In2CrMnO6 (P21/c)

The starting structure is that of Y2CrMnO6 (P21/c), with Y replaced by In.

VASP relaxed the atoms and the lattice in PBE+U, with PBE PAW potentials (O, Cr_pv, Mn_pv, In_d), a 520 eV cutoff, Gaussian smearing of 0.05 eV, U = 3.7 eV on Cr d, U = 3.9 eV on Mn d and 5×4×3 k-points along the computed cell's own vectors. r2SCAN was run once at that geometry, with no U, from the same starting spins. Its potential for Cr has the 3p shell in the core. The spins are collinear and spin–orbit coupling is left out, so no moment has an orbital part. An atom's moment is the part within a sphere round it, so the atoms' moments needn't add up to the cell's. In a test, such moments on V to Ni lay typically 0.2 to 0.4 μB from measured ordered moments. In a test, a search of spin orders like the one below ended with antiparallel spins for three in four known antiferromagnets, and with parallel ones for seven in eight ferromagnets.

Computing times, on virtual CPUs of a shared Intel Xeon server
Method | k-points | Work | Runs | Total CPU time
PBE+U (VASP) | 5×4×3 | 1 cell of 20 atoms, relaxed | 5 | 84 min
r2SCAN (VASP) | 5×4×3 | 1 cell of 20 atoms, fixed geometry | 1 | 39 min
A total includes any relaxation, mostly from another method's geometry, and further runs for band edges, spin states, other properties or references, whose cells and meshes can differ.

The PBE+U formation energy is against the pure elements, each relaxed by the same method but with no U on Cr or Mn. It includes the fitted corrections of Wang et al. (2021) that the Materials Project uses: −0.687 eV for each O, −1.999 eV for each Cr and −1.668 eV for each Mn. In a test on known compounds, such values lay typically 0.05 eV per atom from measured enthalpies, and over 0.18 in one case of ten. It doesn't show whether the crystal is stable against other compounds.

The crystal is monoclinic, P21/c (No. 14), with a = 5.163 Å, b = 5.372 Å, c = 9.568 Å, β = 121.0°. These and the sites are of the conventional cell, and the computed one has 20 atoms.

Element | Site | Position | Spin moment in PBE+U (μB) | Spin moment in r2SCAN (μB)
O | 4e | 0.8719, 0.2910, 0.0689 | −0.04 | −0.01
O | 4e | 0.2101, 0.2948, 0.4175 | −0.04 | −0.02
O | 4e | 0.5970, 0.4314, 0.2320 | 0.02 | 0.05
Cr | 2d | 1/2, 0, 1/2 | 2.97 | 2.91
Mn | 2a | 0, 0, 0 | 3.88 | 3.77
In | 4e | 0.2170, 0.5556, 0.2437 | 0.02 | 0.02

Property | Method and value
Net spin moment of the 20-atom cell | PBE+U gives 14.00 μB, r2SCAN gives 14.00 μB
Formation energy | PBE+U gives −2.042 eV/atom
Volume | PBE+U gives 11.37 Å³ per atom

In PBE+U the state given has parallel spins, and a gap at the computed k-points. Its spins started with sizes of 4 μB on Cr and 5 μB on Mn. The crystal was first relaxed from a start with parallel spins, and two other patterns of signs were then tried at that geometry. The first state is the one given. The nearest other had antiparallel spins that cancel, and lay 5 meV per atom of Cr or Mn above it. So small a difference leaves the true order open. The relaxation kept the symmetry of the atoms and their starting spins. Any distortions of under 0.02 Å were then averaged out.